Relaxed structures: ZnN4H8Cl2

In ZnN4H8Cl2, one Cl atom in 6 was replaced by S, Se or Br. All runs used one cell of 45 atoms, in which the atoms and the lattice relaxed.

ZnN4H8Cl2 (C2/m), relaxed in HSE06:
{"group": "C2/m", "cell": {"a": 9.008, "b": 8.204, "c": 4.163, "beta": 103.45}, "sites": [["Cl", "4i", 0.2189, 0.5, 0.0027], ["H", "8j", 0.0536, 0.2975, 0.2899], ["H", "8j", 0.1555, 0.157, 0.5257], ["N", "8j", 0.0494, 0.1845, 0.3887], ["Zn", "2a", 0, 0, 0]]}

ZnN4H8Cl2 (C2/m), relaxed in PBEsol:
{"group": "C2/m", "cell": {"a": 8.828, "b": 7.947, "c": 4.086, "beta": 104.62}, "sites": [["Cl", "4i", 0.2106, 0.5, 0.9989], ["H", "8j", 0.0571, 0.3061, 0.2881], ["H", "8j", 0.1613, 0.1578, 0.5408], ["N", "8j", 0.0516, 0.1878, 0.3903], ["Zn", "2a", 0, 0, 0]]}

ZnN4H8Cl2 (C2/m), relaxed in r2SCAN:
{"group": "C2/m", "cell": {"a": 8.934, "b": 8.0, "c": 4.137, "beta": 105.94}, "sites": [["Cl", "4i", 0.212, 0.5, 0.9745], ["H", "8j", 0.0518, 0.3046, 0.2909], ["H", "8j", 0.159, 0.1625, 0.54], ["N", "8j", 0.0501, 0.188, 0.3901], ["Zn", "2a", 0, 0, 0]]}

ZnN4H8Cl2 (C2/m), relaxed in r2SCAN+D4:
{"group": "C2/m", "cell": {"a": 8.869, "b": 7.923, "c": 4.119, "beta": 106.31}, "sites": [["Cl", "4i", 0.2099, 0.5, 0.9708], ["H", "8j", 0.0523, 0.3071, 0.291], ["H", "8j", 0.1603, 0.1637, 0.5435], ["N", "8j", 0.0507, 0.1894, 0.3908], ["Zn", "2a", 0, 0, 0]]}

S substituting for Cl in ZnN4H8Cl2 (C2/m), 1 in 6, spin-polarized, relaxed in HSE06:
45
Lattice="-5.619 4.0497 3.9663 -5.619 -4.0497 3.9663 8.0745 0 4.1996" pbc="T T T"
H -1.912 -1.241 1.871
H -1.912 1.241 1.871
N -1.12 -1.499 2.459
N -1.12 1.499 2.459
Cl -3.593 0 4.018
Zn -1.022 0 4.047
Cl 1.478 0 4.083
Cl 5.524 0 4.163
H -0.836 -2.436 5.249
H -5.497 -1.591 5.155
H -5.497 1.591 5.155
H -0.836 2.436 5.249
H 3.678 -1.614 5.289
H 3.678 1.614 5.289
N -5.602 -2.517 5.564
N -0.998 -1.507 5.633
N -0.998 1.507 5.633
N -5.602 2.517 5.564
H -2.942 -1.305 5.925
H -2.942 1.305 5.925
H 1.609 -2.788 6.038
H 1.609 2.788 6.038
H -4.793 -2.696 6.155
H -0.194 -1.268 6.213
H -0.194 1.268 6.213
H -4.793 2.696 6.155
N -2.131 -1.519 6.501
N -2.131 1.519 6.501
N 2.432 -2.545 6.587
N 2.432 2.545 6.587
H -6.918 -1.621 6.805
H -6.918 1.621 6.805
H -2.262 -2.447 6.899
H -2.262 2.447 6.899
H 2.284 -1.616 6.974
H 2.284 1.616 6.974
Zn -11.109 0 7.958
S -8.655 0 8.029
Cl -4.647 0 8.046
Zn -2.147 0 8.067
Cl 0.434 0 8.133
N -2.087 -1.506 9.646
N -2.087 1.506 9.646
H -1.26 -1.259 10.188
H -1.26 1.259 10.188

S substituting for Cl in ZnN4H8Cl2 (C2/m), 1 in 6, spin-polarized, relaxed in PBEsol:
45
Lattice="-5.4972 3.9182 3.8858 -5.4972 -3.9182 3.8858 7.861 0 4.0599" pbc="T T T"
H -1.914 -1.194 1.746
H -1.914 1.194 1.746
N -1.137 -1.468 2.379
N -1.137 1.468 2.379
Cl -3.612 0 3.935
Zn -1.033 0 3.939
Cl 1.484 0 3.964
Cl 5.234 0 4.034
H -5.343 -1.474 5.017
H -5.343 1.474 5.017
H -0.822 -2.432 5.086
H -0.822 2.432 5.086
H 3.653 -1.501 5.163
H 3.653 1.501 5.163
N -5.462 -2.406 5.451
N -0.985 -1.489 5.482
N -0.985 1.489 5.482
N -5.462 2.406 5.451
H -2.941 -1.267 5.746
H -2.941 1.267 5.746
H 1.515 -2.724 5.845
H 1.515 2.724 5.845
H -4.665 -2.583 6.089
H -0.176 -1.242 6.081
H -0.176 1.242 6.081
H -4.665 2.583 6.089
N -2.127 -1.498 6.343
N -2.127 1.498 6.343
N 2.332 -2.446 6.416
N 2.332 2.446 6.416
H -6.853 -1.509 6.656
H -6.853 1.509 6.656
H -2.272 -2.439 6.751
H 2.154 -1.501 6.797
H 2.154 1.501 6.797
H -2.272 2.439 6.751
Zn -10.766 0 7.816
S -8.369 0 7.797
Cl -4.626 0 7.862
Zn -2.121 0 7.868
Cl 0.482 0 7.898
N -2.035 -1.471 9.426
N -2.035 1.471 9.426
H -1.22 -1.172 10.003
H -1.22 1.172 10.003

S substituting for Cl in ZnN4H8Cl2 (C2/m), 1 in 6, spin-polarized, relaxed in r2SCAN+D4:
45
Lattice="-5.5953 3.9076 3.995 -5.5953 -3.9076 3.995 7.8523 0 3.9634" pbc="T T T"
H -1.941 -1.241 1.821
H -1.941 1.241 1.821
N -1.157 -1.483 2.428
N -1.157 1.483 2.428
Cl -3.655 0 3.907
Cl 5.3 0 3.872
Zn -1.076 0 3.985
Cl 1.427 0 4.075
H 3.503 -1.481 5.117
H 3.503 1.481 5.117
H -0.92 -2.425 5.165
H -5.507 -1.46 5.155
H -5.507 1.46 5.155
H -0.92 2.425 5.165
N -1.073 -1.489 5.544
N -1.073 1.489 5.544
N -5.598 -2.39 5.564
N -5.598 2.39 5.564
H 1.432 -2.649 5.841
H -3.025 -1.303 5.816
H -3.025 1.303 5.816
H 1.432 2.649 5.841
H -0.28 -1.265 6.146
H -0.28 1.265 6.146
H -4.798 -2.548 6.176
H -4.798 2.548 6.176
N 2.246 -2.419 6.408
N -2.222 -1.501 6.412
N -2.222 1.501 6.412
N 2.246 2.419 6.408
H -2.342 -2.435 6.807
H -6.922 -1.489 6.8
H 2.107 -1.484 6.792
H -6.922 1.489 6.8
H 2.107 1.484 6.792
H -2.342 2.435 6.807
Cl -4.761 0 7.866
Zn -11.047 0 8.017
Zn -2.261 0 7.952
S -8.615 0 8.114
Cl 0.321 0 8.06
N -2.228 -1.493 9.5
N -2.228 1.493 9.5
H -1.409 -1.259 10.063
H -1.409 1.259 10.063

Se substituting for Cl in ZnN4H8Cl2 (C2/m), 1 in 6, spin-polarized, relaxed in HSE06:
45
Lattice="-5.652 4.1742 3.9529 -5.652 -4.1742 3.9529 8.0657 0 4.1093" pbc="T T T"
H -1.918 -1.267 1.853
H -1.918 1.267 1.853
N -1.117 -1.503 2.438
N -1.117 1.503 2.438
Cl -3.602 0 3.975
Zn -1.081 0 4.001
Cl 1.516 0 4.006
Cl 5.519 0 4.053
H -5.536 -1.708 5.116
H -5.536 1.708 5.116
H -0.856 -2.428 5.172
H 3.542 -1.685 5.184
H 3.542 1.685 5.184
H -0.856 2.428 5.172
N -5.636 -2.634 5.527
N -5.636 2.634 5.527
N -0.998 -1.504 5.578
N -0.998 1.504 5.578
H 1.538 -2.909 5.912
H -2.942 -1.319 5.861
H -2.942 1.319 5.861
H 1.538 2.909 5.912
H -4.825 -2.801 6.118
H -4.825 2.801 6.118
H -0.194 -1.283 6.161
H -0.194 1.283 6.161
N -2.131 -1.52 6.446
N -2.131 1.52 6.446
N 2.34 -2.65 6.485
N 2.34 2.65 6.485
H -2.253 -2.448 6.844
H -6.939 -1.754 6.803
H -6.939 1.754 6.803
H -2.253 2.448 6.844
H 2.165 -1.73 6.884
H 2.165 1.73 6.884
Zn -11.232 0 7.903
Cl -4.659 0 7.928
Se -8.607 0 8.002
Zn -2.156 0 8.023
Cl 0.388 0 8.145
N -2.188 -1.567 9.565
N -2.188 1.567 9.565
H -1.367 -1.436 10.154
H -1.367 1.436 10.154

Se substituting for Cl in ZnN4H8Cl2 (C2/m), 1 in 6, spin-polarized, relaxed in PBEsol:
45
Lattice="-5.4651 3.9877 3.8853 -5.4651 -3.9877 3.8853 7.8418 0 4.0963" pbc="T T T"
H -1.905 -1.227 1.806
H -1.905 1.227 1.806
N -1.101 -1.479 2.41
N -1.101 1.479 2.41
Cl -3.578 0 3.951
Zn -1.013 0 3.959
Cl 1.531 0 3.953
Cl 5.314 0 4.079
H -5.3 -1.539 5.013
H -5.3 1.539 5.013
H -0.801 -2.427 5.1
H -0.801 2.427 5.1
H 3.609 -1.545 5.163
H 3.609 1.545 5.163
N -5.423 -2.473 5.443
N -5.423 2.473 5.443
N -0.949 -1.484 5.505
N -0.949 1.484 5.505
H 1.495 -2.759 5.832
H -2.903 -1.247 5.767
H -2.903 1.247 5.767
H 1.495 2.759 5.832
H -4.606 -2.672 6.046
H -4.606 2.672 6.046
H -0.139 -1.244 6.103
H -0.139 1.244 6.103
N 2.304 -2.492 6.421
N -2.092 -1.489 6.366
N -2.092 1.489 6.366
N 2.304 2.492 6.421
H -6.76 -1.575 6.719
H -6.76 1.575 6.719
H -2.252 -2.434 6.756
H 2.129 -1.554 6.819
H 2.129 1.554 6.819
H -2.252 2.434 6.756
Zn -10.855 0 7.766
Se -8.275 0 7.875
Cl -4.585 0 7.873
Zn -2.069 0 7.91
Cl 0.51 0 7.947
N -2.022 -1.501 9.446
N -2.022 1.501 9.446
H -1.209 -1.252 10.048
H -1.209 1.252 10.048

Se substituting for Cl in ZnN4H8Cl2 (C2/m), 1 in 6, spin-polarized, relaxed in r2SCAN:
45
Lattice="-5.6395 4.0717 3.9867 -5.6395 -4.0717 3.9867 7.8985 0 3.9309" pbc="T T T"
H -1.945 -1.28 1.827
H -1.945 1.28 1.827
N -1.145 -1.496 2.423
N -1.145 1.496 2.423
Cl 5.349 0 3.831
Cl -3.663 0 3.888
Zn -1.127 0 3.967
Cl 1.468 0 4.013
H -0.933 -2.421 5.126
H -5.552 -1.611 5.124
H 3.428 -1.595 5.063
H -5.552 1.611 5.124
H 3.428 1.595 5.063
H -0.933 2.421 5.126
N -5.642 -2.542 5.534
N -1.062 -1.489 5.527
N -1.062 1.489 5.527
N -5.642 2.542 5.534
H 1.402 -2.791 5.765
H -3.016 -1.317 5.798
H -3.016 1.317 5.798
H 1.402 2.791 5.765
H -4.834 -2.695 6.137
H -0.264 -1.28 6.125
H -0.264 1.28 6.125
H -4.834 2.695 6.137
N 2.2 -2.555 6.355
N -2.211 -1.505 6.398
N -2.211 1.505 6.398
N 2.2 2.555 6.355
H -2.321 -2.441 6.792
H -6.935 -1.651 6.82
H 2.045 -1.628 6.754
H 2.045 1.628 6.754
H -6.935 1.651 6.82
H -2.321 2.441 6.792
Cl -4.767 0 7.801
Zn -11.209 0 7.963
Zn -2.256 0 7.951
Se -8.61 0 8.112
Cl 0.296 0 8.119
N -2.296 -1.548 9.467
N -2.296 1.548 9.467
H -1.487 -1.412 10.076
H -1.487 1.412 10.076

Se substituting for Cl in ZnN4H8Cl2 (C2/m), 1 in 6, spin-polarized, relaxed in r2SCAN+D4:
45
Lattice="-5.5961 4.0309 3.976 -5.5961 -4.0309 3.976 7.8202 0 3.8963" pbc="T T T"
H -1.938 -1.277 1.807
H -1.938 1.277 1.807
N -1.142 -1.493 2.408
N -1.142 1.493 2.408
Cl 5.274 0 3.797
Cl -3.659 0 3.868
Zn -1.13 0 3.944
Cl 1.464 0 3.998
H 3.368 -1.553 5.021
H 3.368 1.553 5.021
H -0.925 -2.414 5.098
H -5.498 -1.574 5.107
H -5.498 1.574 5.107
H -0.925 2.414 5.098
N -5.591 -2.505 5.517
N -1.056 -1.482 5.498
N -1.056 1.482 5.498
N -5.591 2.505 5.517
H 1.364 -2.765 5.731
H 1.364 2.765 5.731
H -3.007 -1.315 5.772
H -3.007 1.315 5.772
H -4.788 -2.658 6.126
H -0.258 -1.27 6.095
H -0.258 1.27 6.095
H -4.788 2.658 6.126
N 2.159 -2.52 6.321
N 2.159 2.52 6.321
N -2.201 -1.502 6.37
N -2.201 1.502 6.37
H 1.997 -1.593 6.718
H 1.997 1.593 6.718
H -2.307 -2.437 6.764
H -6.89 -1.614 6.795
H -6.89 1.614 6.795
H -2.307 2.437 6.764
Cl -4.757 0 7.762
Zn -11.113 0 7.944
Zn -2.241 0 7.921
Se -8.532 0 8.088
Cl 0.301 0 8.083
N -2.296 -1.552 9.424
N -2.296 1.552 9.424
H -1.484 -1.436 10.033
H -1.484 1.436 10.033

Br substituting for Cl in ZnN4H8Cl2 (C2/m), 1 in 6, relaxed in HSE06:
45
Lattice="-5.6042 4.1265 3.9674 -5.6042 -4.1265 3.9674 8.0319 0 4.17" pbc="T T T"
H -1.911 -1.296 1.904
H -1.911 1.296 1.904
N -1.089 -1.514 2.465
N -1.089 1.514 2.465
Cl -3.591 0 3.997
Zn -1.044 0 4.042
Cl 1.487 0 4.067
Cl 5.478 0 4.135
Zn 7.955 0 4.16
H -5.445 -1.689 5.142
H -5.445 1.689 5.142
H -0.869 -2.438 5.223
H -0.869 2.438 5.223
H 3.633 -1.675 5.272
H 3.633 1.675 5.272
N -5.584 -2.618 5.535
N -5.584 2.618 5.535
N -1.01 -1.51 5.621
N -1.01 1.51 5.621
H -2.949 -1.286 5.914
H -2.949 1.286 5.914
H 1.572 -2.829 5.971
H 1.572 2.829 5.971
H -4.764 -2.848 6.094
H -4.764 2.848 6.094
H -0.203 -1.282 6.199
H -0.203 1.282 6.199
N -2.14 -1.509 6.492
N -2.14 1.509 6.492
N 2.379 -2.608 6.552
N 2.379 2.608 6.552
H -6.827 -1.685 6.833
H -6.827 1.685 6.833
H -2.282 -2.44 6.88
H -2.282 2.44 6.88
H 2.237 -1.682 6.952
H 2.237 1.682 6.952
Br -8.545 0 8.038
Cl -4.634 0 8.027
Zn -2.12 0 8.071
Cl 0.427 0 8.113
N -2.098 -1.525 9.644
N -2.098 1.525 9.644
H -1.282 -1.319 10.218
H -1.282 1.319 10.218

Br substituting for Cl in ZnN4H8Cl2 (C2/m), 1 in 6, relaxed in PBEsol:
45
Lattice="-5.5109 4.0031 3.9181 -5.5109 -4.0031 3.9181 7.8355 0 4.0291" pbc="T T T"
H -1.921 -1.253 1.834
H -1.921 1.253 1.834
N -1.099 -1.49 2.417
N -1.099 1.49 2.417
Cl -3.612 0 3.939
Zn -1.039 0 3.963
Cl 1.507 0 3.968
Cl 5.267 0 4.004
Zn 7.76 0 4.017
H -0.846 -2.427 5.113
H -5.328 -1.572 5.056
H 3.557 -1.561 5.123
H -5.328 1.572 5.056
H 3.557 1.561 5.123
H -0.846 2.427 5.113
N -5.482 -2.514 5.454
N -1.001 -1.486 5.515
N -1.001 1.486 5.515
N -5.482 2.514 5.454
H 1.462 -2.742 5.781
H -2.958 -1.25 5.759
H -2.958 1.25 5.759
H 1.462 2.742 5.781
H -4.661 -2.761 6.035
H -4.661 2.761 6.035
H -0.197 -1.245 6.122
H -0.197 1.245 6.122
N 2.266 -2.506 6.39
N -2.153 -1.49 6.366
N -2.153 1.49 6.366
N 2.266 2.506 6.39
H -6.763 -1.572 6.739
H -6.763 1.572 6.739
H -2.315 -2.434 6.757
H 2.107 -1.567 6.796
H 2.107 1.567 6.796
H -2.315 2.434 6.757
Br -8.365 0 7.928
Cl -4.661 0 7.877
Zn -2.131 0 7.912
Cl 0.443 0 7.941
N -2.099 -1.504 9.451
N -2.099 1.504 9.451
H -1.286 -1.283 10.054
H -1.286 1.283 10.054

Br substituting for Cl in ZnN4H8Cl2 (C2/m), 1 in 6, relaxed in r2SCAN+D4:
45
Lattice="-5.5904 3.9921 4.0006 -5.5904 -3.9921 4.0006 7.8098 0 3.9191" pbc="T T T"
H -1.946 -1.303 1.854
H -1.946 1.303 1.854
N -1.129 -1.5 2.432
N -1.129 1.5 2.432
Cl 5.247 0 3.825
Cl -3.661 0 3.885
Zn 7.73 0 3.902
Zn -1.107 0 3.979
Cl 1.433 0 4.06
H -0.952 -2.421 5.148
H -5.468 -1.561 5.144
H 3.446 -1.546 5.083
H 3.446 1.546 5.083
H -5.468 1.561 5.144
H -0.952 2.421 5.148
N -5.594 -2.496 5.535
N -1.088 -1.488 5.539
N -1.088 1.488 5.539
N -5.594 2.496 5.535
H 1.387 -2.683 5.753
H -3.037 -1.291 5.806
H -3.037 1.291 5.806
H 1.387 2.683 5.753
H -4.78 -2.708 6.111
H -0.292 -1.273 6.14
H -0.292 1.273 6.14
H -4.78 2.708 6.111
N 2.185 -2.484 6.357
N -2.237 -1.495 6.406
N -2.237 1.495 6.406
N 2.185 2.484 6.357
H -2.366 -2.431 6.792
H -6.836 -1.559 6.831
H 2.055 -1.553 6.757
H -6.836 1.559 6.831
H 2.055 1.553 6.757
H -2.366 2.431 6.792
Cl -4.774 0 7.836
Zn -2.25 0 7.954
Br -8.547 0 8.134
Cl 0.304 0 8.063
N -2.259 -1.515 9.487
N -2.259 1.515 9.487
H -1.454 -1.33 10.087
H -1.454 1.33 10.087
